Zr2CoGa (P21/m)

The starting structure is a calculated one from the Alexandria database (agm005630688).

r2SCAN: meta-GGA DFT (our DFT code), gave the structure
HSE06: hybrid DFT (our DFT code), at the r2SCAN geometry
PBEsol: plane-wave DFT (our DFT code), relaxed for itself

Computing times, on virtual CPUs of a shared Intel Xeon server
Method | k-points | One run
r2SCAN (our DFT code) | 7×9×5 | 2.3 min on 1 CPU
r2SCAN (VASP) | 7×9×5 | not given
PBEsol (our DFT code) | 7×9×5 | 1.8 min on 1 CPU
r2SCAN+rVV10 (our DFT code) | 7×9×5 | 96 s on 1 CPU
MVS (VASP) | 7×9×5 | not given
HSE06 (our DFT code) | 7×9×5 | 1.7 min on 8 CPUs
One run is the wall time to compute the 8-atom cell from scratch, at fixed geometry with those k-points, plus any analysis of its bands, orbitals and charges, which differs between methods.

The properties listed below are for a state with no moment on Co. HSE06 tends to make a metal's bands too wide and its moments too large, so a GGA is often nearer to measurement. The density of states is a broadened average over interpolated bands, and can be 20% or more from the value at the Fermi level itself.

Property | Method and value
Formation energy (eV/atom) | r2SCAN gives −0.445, PBEsol gives −0.492
Volume per atom (Å³) | r2SCAN gives 17.93, PBEsol gives 17.47
Bulk modulus (GPa) | PBEsol gives 132
Density of states at E_F (states/eV per atom) | r2SCAN gives 0.70, HSE06 gives 0.50, PBEsol gives 0.82
Shear modulus (GPa) | PBEsol gives 45
Debye temperature from elasticity (K) | PBEsol gives 318

It has no band gap in r2SCAN, and the states at the Fermi level are mainly Zr d and Co d. It has none in HSE06 either.

At 0 K, PBEsol finds no imaginary vibration at the zone centre, though the machine-learned potential PET-OMat-S finds it unstable, with imaginary vibration in a supercell of 32 atoms (down to 35i cm⁻¹).

data_Zr2CoGa
_symmetry_space_group_name_H-M 'P21/m'
_symmetry_Int_Tables_number 11
_cell_length_a 5.5
_cell_length_b 3.83
_cell_length_c 7.267
_cell_angle_alpha 90
_cell_angle_beta 110.43
_cell_angle_gamma 90
loop_
_atom_site_label
_atom_site_fract_x
_atom_site_fract_y
_atom_site_fract_z
Co1 0.3397 0.25 0.7082
Ga1 0.331 0.25 0.2082
Zr1 0.2098 0.75 0.4479
Zr2 0.7747 0.25 0.0953